Relaxed structures: Sr2ZnGa4Ge3

One point defect at a time was put into Sr2ZnGa4Ge3: Ge-on-Ga antisite (site 1 of 3); Ge vacancy (4-fold site); Zn interstitial. The perfect cell has 40 atoms. Its lattice was held, and the atoms relaxed.

A neutral Ge-on-Ga antisite (site 1 of 3) in Sr2ZnGa4Ge3 (P-4m2), 40-atom cell, relaxed in r2SCAN:
{"group": "I-4m2", "cell": {"a": 9.23, "c": 20.133}, "sites": [["Ga", "2c", 0, 0.5, 0.25], ["Ga", "4e", 0, 0, 0.2516], ["Ga", "8h", 0.2487, 0.2513, 0.25], ["Ga", "8i", 0, 0.25, 0.9377], ["Ga", "8i", 0, 0.2506, 0.4387], ["Ge", "2a", 0, 0, 0], ["Ge", "2b", 0, 0, 0.5], ["Ge", "2d", 0, 0.5, 0.75], ["Ge", "4f", 0, 0.5, 0.5007], ["Ge", "8i", 0, 0.2452, 0.8109], ["Ge", "8i", 0, 0.2509, 0.3128], ["Sr", "8i", 0, 0.2496, 0.6212], ["Sr", "8i", 0, 0.2507, 0.121], ["Zn", "8g", 0.2495, 0.2495, 0]]}

A neutral Ge-on-Ga antisite (site 1 of 3) in Sr2ZnGa4Ge3 (P-4m2), 40-atom cell, relaxed in PBEsol:
{"group": "I-4m2", "cell": {"a": 9.182, "c": 19.948}, "sites": [["Ga", "2c", 0, 0.5, 0.25], ["Ga", "4e", 0, 0, 0.2517], ["Ga", "8h", 0.2489, 0.2511, 0.25], ["Ga", "8i", 0, 0.2501, 0.938], ["Ga", "8i", 0, 0.2506, 0.439], ["Ge", "2a", 0, 0, 0], ["Ge", "2b", 0, 0, 0.5], ["Ge", "2d", 0, 0.5, 0.75], ["Ge", "4f", 0, 0.5, 0.5006], ["Ge", "8i", 0, 0.2456, 0.8114], ["Ge", "8i", 0, 0.2509, 0.313], ["Sr", "8i", 0, 0.2494, 0.6212], ["Sr", "8i", 0, 0.2507, 0.1212], ["Zn", "8g", 0.2494, 0.2494, 0]]}

A neutral Ge vacancy (4-fold site) in Sr2ZnGa4Ge3 (P-4m2), 40-atom cell, relaxed in r2SCAN:
{"group": "I-4m2", "cell": {"a": 9.23, "c": 20.133}, "sites": [["Ga", "2c", 0, 0.5, 0.25], ["Ga", "2d", 0, 0.5, 0.75], ["Ga", "4e", 0, 0, 0.2492], ["Ga", "8h", 0.249, 0.251, 0.75], ["Ga", "8i", 0, 0.2447, 0.9415], ["Ga", "8i", 0, 0.2507, 0.4392], ["Ge", "2b", 0, 0, 0.5], ["Ge", "4f", 0, 0.5, 0.5004], ["Ge", "8i", 0, 0.2505, 0.3128], ["Ge", "8i", 0, 0.2512, 0.8141], ["Sr", "8i", 0, 0.2489, 0.6217], ["Sr", "8i", 0, 0.25, 0.1193], ["Zn", "8g", 0.2459, 0.2459, 0]]}

A neutral Ge vacancy (4-fold site) in Sr2ZnGa4Ge3 (P-4m2), 40-atom cell, relaxed in PBEsol:
{"group": "I-4m2", "cell": {"a": 9.182, "c": 19.948}, "sites": [["Ga", "2c", 0, 0.5, 0.25], ["Ga", "2d", 0, 0.5, 0.75], ["Ga", "4e", 0, 0, 0.2489], ["Ga", "8h", 0.2483, 0.2517, 0.75], ["Ga", "8i", 0, 0.2381, 0.943], ["Ga", "8i", 0, 0.251, 0.4391], ["Ge", "2b", 0, 0, 0.5], ["Ge", "4f", 0, 0.5, 0.5012], ["Ge", "8i", 0, 0.2502, 0.3126], ["Ge", "8i", 0, 0.2505, 0.815], ["Sr", "8i", 0, 0.2493, 0.6223], ["Sr", "8i", 0, 0.252, 0.1203], ["Zn", "8g", 0.2479, 0.2479, 0]]}

A neutral Zn interstitial in Sr2ZnGa4Ge3 (P-4m2), 40-atom cell, relaxed in r2SCAN:
41
Lattice="0 9.2297 0 9.2297 0 0 4.6149 -4.6149 -10.0664" pbc="T T T"
Ge 11.447 -2.317 -10.057
Ge 11.447 2.315 -10.061
Ge 6.879 -2.348 -10.023
Ge 6.88 2.349 -10.025
Ga 6.973 0.002 -8.836
Ga 11.428 0 -8.828
Ga 11.297 4.612 -8.779
Ga 6.938 4.615 -8.697
Sr 9.189 -2.302 -7.578
Sr 9.189 2.301 -7.578
Ge 4.386 4.622 -7.568
Sr 4.58 -1.765 -7.548
Sr 4.579 1.775 -7.549
Zn 11.375 4.612 -6.283
Ge 6.949 0.002 -6.225
Ge 11.416 0 -6.219
Ge 7.018 4.613 -6.157
Ga 11.452 6.852 -5.05
Ga 6.912 2.289 -4.972
Ga 11.451 2.376 -5.048
Ga 4.532 4.613 -5.048
Ga 6.911 6.941 -4.975
Ga 4.569 0.002 -4.9
Ga 9.182 0 -4.936
Ga 9.276 4.613 -4.943
Ge 4.56 2.287 -3.775
Ge 4.56 6.942 -3.778
Ge 9.197 2.28 -3.681
Ge 9.197 6.948 -3.685
Sr 2.224 0 -2.45
Sr 2.277 4.614 -2.467
Sr 6.856 4.614 -2.481
Sr 6.887 0 -2.36
Ga 4.551 2.309 -1.256
Ga 4.551 6.919 -1.259
Ga 9.171 2.317 -1.177
Ga 9.171 6.912 -1.181
Zn 4.497 -0.002 -0.057
Zn 9.186 4.616 -0.074
Zn 9.172 -0.002 -0.027
Zn 4.579 4.615 -0.022
